Crystal record: V2MoIr (Fm-3m)

This crystal was derived from V2MoRu (Fm-3m) by replacing Ru by Ir.

Method
r2SCAN: meta-GGA DFT (our DFT code), gave the structure
HSE06: hybrid DFT (our DFT code), relaxed for itself

Computing times, on virtual CPUs of a shared AMD EPYC server
Method | k-points | One run
r2SCAN (our DFT code) | 11×11×11 | 16 s on 1 CPU
r2SCAN+SOC (our DFT code) | 11×11×11 | 35 s on 1 CPU
HSE06 (our DFT code) | 9×9×9 | 21 s on 4 CPUs
One run is the wall time to compute the 4-atom cell from scratch, at fixed geometry with those k-points, plus any analysis of its bands, orbitals and charges, which differs between methods.

The plasma energy is the unscreened one, from the bands' slopes on the Fermi surface, which was sampled on a fine grid of its own, and not on the k-mesh. It is not the plasmon's energy, which is shifted by transitions between bands. Among metals that have been measured, Drude fits to optical data mostly come within 10% of such values for simple and noble metals. They are up to about 40% lower for transition metals and their compounds, and lower still for strongly correlated ones. Spin-orbit coupling can matter with Ir: in tests on metals with 5d elements, it lowered the plasma energy by 5% typically and 17% at most. The resistivity is only the part that phonons cause in a perfect, ordered crystal, by the Boltzmann equation with harmonic phonons and no thermal expansion. In tests, half of 74 compounds measured 1.1 to 2 times r2SCAN's value, or 1.2 to 2.1 times PBEsol's, in part from their defects. A quarter measured more, carbides often several times as much, and a few about a third less than was computed. Spin-orbit coupling is left out, and can matter with Ir: in tests with Ta, W, Re, Ir and Pt, leaving it out put the resistivity 4 to 36% low. With a mean free path under about 3 nm a real metal's resistivity begins to saturate. That is left out, and may be why PBEsol puts titanium's and vanadium's about 25% high. Vanadium's is 60% high in r2SCAN, which makes its coupling too strong. HSE06 tends to make a metal's bands too wide and its moments too large, so a GGA is often nearer to measurement.

Structure
data_V2MoIr
_symmetry_space_group_name_H-M 'Fm-3m'
_symmetry_Int_Tables_number 225
_cell_length_a 6.057
_cell_length_b 6.057
_cell_length_c 6.057
_cell_angle_alpha 90
_cell_angle_beta 90
_cell_angle_gamma 90
loop_
_atom_site_label
_atom_site_fract_x
_atom_site_fract_y
_atom_site_fract_z
V1 0.25 0.25 0.25
Mo1 0 0 0
Ir1 0 0 0.5

Properties
Formation energy (eV/atom): r2SCAN gives −0.399, HSE06 gives −0.435
Volume per atom (Å³): r2SCAN gives 13.89, HSE06 gives 13.68
Resistivity from phonons at 300 K (mean over directions), in μΩ cm: r2SCAN gives 47.7
Drude plasma energy (mean over directions), in eV: r2SCAN gives 4.68

It has no band gap in r2SCAN, and the states at the Fermi level are mainly V d. It has none in HSE06 either. Local-orbital vdW-DF2 in the program SIESTA disagrees on the volume per atom, giving 15.03 Å³.

Stability
At 0 K, r2SCAN finds no imaginary vibration in a supercell of 256 atoms.